Computed properties of HfZrTi2N2 (Cmmm)

The starting structure is that of Ti2N (P4_2/mnm), with 1/4 of the Ti replaced by Hf and 1/4 of the Ti replaced by Zr in one ordered arrangement.

We optimised the atoms and lattice with plane-wave PBEsol, keeping the symmetry. We then ran r2SCAN on the result. For comparison we relaxed it with the machine-learned potential PET-OMat-S.

Computing times, on virtual CPUs of a shared Intel Xeon (Granite Rapids) server
Method | k-points | One run
PBEsol | 6×6×5 | 87 s on 1 CPU
r2SCAN | 6×6×5 | 73 s on 1 CPU
PET-OMat-S | n/a | under 1 s on 1 CPU
One run is the wall time to compute the 12-atom cell from scratch, at fixed geometry with those k-points, plus any analysis of its bands, orbitals and charges, which differs between methods.

The density of states is a broadened average over interpolated bands, and can be 20% or more from the value at the Fermi level itself.

Formation energy (eV/atom): PBEsol gives −1.397, PET-OMat-S gives −1.317
Volume per atom (Å³): PBEsol gives 13.70, PET-OMat-S gives 14.13
Bulk modulus (GPa): PBEsol gives 206, PET-OMat-S gives 186
Density of states within 0.4 eV of E_F (states/eV per atom): PBEsol gives 0.51, r2SCAN gives 0.46
Shear modulus (GPa): PBEsol gives 111, PET-OMat-S gives 88
Debye temperature from elasticity (K): PBEsol gives 518, PET-OMat-S gives 464
Highest phonon at Γ (cm⁻¹): PBEsol gives 606, PET-OMat-S gives 565

It has no band gap in PBEsol.

At 0 K, PBEsol finds no imaginary vibration at the zone centre.

The crystal is orthorhombic (Cmmm). Its primitive cell in fractional coordinates:
a, b, c = 5.129, 5.129, 6.271 Å; α, β, γ = 90°, 90°, 85.32°
N 0.5 0.5 0
N 0 0 0.7456
N 0.5 0.5 0.5
N 0 0 0.2544
Ti 0.3016 0.6984 0.749
Ti 0.6984 0.3016 0.749
Ti 0.3016 0.6984 0.251
Ti 0.6984 0.3016 0.251
Zr 0.7926 0.7926 0
Zr 0.2074 0.2074 0
Hf 0.7917 0.7917 0.5
Hf 0.2083 0.2083 0.5